Relaxed structures: Ca3Mg3In2Ga

The outermost plane of Ca on both faces of a (10-10) film of Ca3Mg3In2Ga was replaced by Li, Sr or Ba. The film has 18 atoms in its cell. They relaxed, at the in-plane lattice that an earlier step gave it.

A (10-10) film of Ca3Mg3In2Ga, about 14 Å thick (on the ordered crystal's own axes), relaxed in PBEsol:
18
Lattice="7.9249 0 0 0 4.2412 0 0 0 25.4114" pbc="T T F"
Ca 5.596 0 6.598
In 0.055 2.121 6.925
Mg 2.924 2.121 7.756
Ca 0.749 0 9.251
Ga 3.984 0 9.255
Mg 5.861 2.121 9.279
Mg 3 2.121 10.945
In 0.005 2.121 11.551
Ca 5.563 0 12.037
Ca 1.601 0 13.374
In 3.967 2.121 13.861
Mg 6.963 2.121 14.467
Mg 1.899 2.121 16.133
Ga 0.021 0 16.156
Ca 4.711 0 16.161
Mg 6.887 2.121 17.656
In 4.017 2.121 18.486
Ca 1.634 0 18.814

A (10-10) film of Ca3Mg3In2Ga, about 14 Å thick (on the ordered crystal's own axes), relaxed in r2SCAN:
18
Lattice="7.9249 0 0 0 4.2412 0 0 0 25.4114" pbc="T T F"
Ca 5.587 0 6.489
In 0.071 2.121 6.821
Mg 2.93 2.121 7.718
Ca 0.735 0 9.202
Ga 3.987 0 9.201
Mg 5.85 2.121 9.224
Mg 3.007 2.121 10.908
In 0.009 2.121 11.534
Ca 5.562 0 12.022
Ca 1.599 0 13.39
In 3.971 2.121 13.877
Mg 6.969 2.121 14.503
Ga 0.025 0 16.211
Ca 4.697 0 16.21
Mg 1.888 2.121 16.187
Mg 6.892 2.121 17.694
In 4.033 2.121 18.59
Ca 1.625 0 18.922

A (10-10) film of Ca3Mg3In2Ga, about 14 Å thick (on the ordered crystal's own axes), with Li for the outermost Ca, relaxed in PBEsol:
18
Lattice="7.9249 0 0 0 4.2412 0 0 0 25.2153" pbc="T T F"
In 7.886 2.121 7.01
Li 5.714 0 7.062
Mg 2.944 2.121 7.674
Ca 0.786 0 9.19
Ga 3.958 0 9.223
Mg 5.803 2.121 9.24
Mg 2.995 2.121 10.865
In 0.011 2.121 11.433
Ca 5.566 0 11.958
Ca 1.604 0 13.258
In 3.974 2.121 13.782
Mg 6.957 2.121 14.351
Ca 4.748 0 16.025
Ga 7.92 0 15.992
Mg 1.84 2.121 15.975
Mg 6.907 2.121 17.542
Li 1.752 0 18.153
In 3.923 2.121 18.205

A (10-10) film of Ca3Mg3In2Ga, about 14 Å thick (on the ordered crystal's own axes), with Li for the outermost Ca, relaxed in r2SCAN:
18
Lattice="7.9249 0 0 0 4.2412 0 0 0 25.2153" pbc="T T F"
In 7.896 2.121 6.928
Li 5.708 0 6.988
Mg 2.952 2.121 7.637
Ca 0.773 0 9.144
Ga 3.962 0 9.172
Mg 5.794 2.121 9.186
Mg 2.999 2.121 10.825
In 0.015 2.121 11.419
Ca 5.563 0 11.945
Ca 1.601 0 13.27
In 3.977 2.121 13.796
Mg 6.961 2.121 14.39
Ga -0.001 0 16.044
Mg 1.832 2.121 16.03
Ca 4.736 0 16.071
Mg 6.914 2.121 17.578
Li 1.746 0 18.227
In 3.933 2.121 18.288

A (10-10) film of Ca3Mg3In2Ga, about 14 Å thick (on the ordered crystal's own axes), with Sr for the outermost Ca, relaxed in PBEsol:
18
Lattice="7.9249 0 0 0 4.2412 0 0 0 25.2153" pbc="T T F"
Sr 5.515 0 6.218
In 0.097 2.121 6.768
Mg 2.928 2.121 7.689
Ca 0.746 0 9.143
Mg 5.868 2.121 9.14
Ga 4.001 0 9.17
Mg 3.009 2.121 10.857
In 0.006 2.121 11.439
Ca 5.567 0 11.942
Ca 1.605 0 13.273
In 3.969 2.121 13.777
Mg 6.972 2.121 14.358
Ga 0.039 0 16.045
Ca 4.708 0 16.072
Mg 1.906 2.121 16.076
Mg 6.89 2.121 17.527
In 4.059 2.121 18.447
Sr 1.553 0 18.997

A (10-10) film of Ca3Mg3In2Ga, about 14 Å thick (on the ordered crystal's own axes), with Sr for the outermost Ca, relaxed in r2SCAN:
18
Lattice="7.9249 0 0 0 4.2412 0 0 0 25.2153" pbc="T T F"
Sr 5.502 0 6.101
In 0.121 2.121 6.649
Mg 2.933 2.121 7.658
Ca 0.73 0 9.091
Ga 4.003 0 9.125
Mg 5.853 2.121 9.09
Mg 3.014 2.121 10.825
In 0.013 2.121 11.421
Ca 5.568 0 11.927
Ca 1.605 0 13.288
In 3.976 2.121 13.794
Mg 6.976 2.121 14.39
Ga 0.04 0 16.091
Ca 4.692 0 16.124
Mg 1.89 2.121 16.125
Mg 6.896 2.121 17.557
In 4.083 2.121 18.566
Sr 1.54 0 19.114

A (10-10) film of Ca3Mg3In2Ga, about 14 Å thick (on the ordered crystal's own axes), with Ba for the outermost Ca, relaxed in PBEsol:
18
Lattice="7.9249 0 0 0 4.2412 0 0 0 25.2153" pbc="T T F"
Ba 5.439 0 6.007
In 0.116 2.121 6.744
Mg 2.936 2.121 7.714
Ca 0.755 0 9.139
Mg 5.874 2.121 9.107
Ga 4.011 0 9.183
Mg 3.022 2.121 10.87
In 0.011 2.121 11.424
Ca 5.573 0 11.939
Ca 1.611 0 13.277
In 3.974 2.121 13.791
Mg 6.984 2.121 14.345
Ga 0.048 0 16.032
Ca 4.718 0 16.076
Mg 1.912 2.121 16.108
Mg 6.898 2.121 17.501
In 4.078 2.121 18.471
Ba 1.477 0 19.208

A (10-10) film of Ca3Mg3In2Ga, about 14 Å thick (on the ordered crystal's own axes), with Ba for the outermost Ca, relaxed in r2SCAN:
18
Lattice="7.9249 0 0 0 4.2412 0 0 0 25.2153" pbc="T T F"
Ba 5.419 0 5.871
In 0.15 2.121 6.608
Mg 2.94 2.121 7.695
Ca 0.734 0 9.081
Ga 4.013 0 9.144
Mg 5.858 2.121 9.055
Mg 3.026 2.121 10.841
In 0.02 2.121 11.407
Ca 5.576 0 11.925
Ca 1.614 0 13.29
In 3.982 2.121 13.809
Mg 6.989 2.121 14.374
Ga 0.051 0 16.071
Ca 4.697 0 16.135
Mg 1.896 2.121 16.16
Mg 6.903 2.121 17.52
In 4.113 2.121 18.607
Ba 1.457 0 19.345
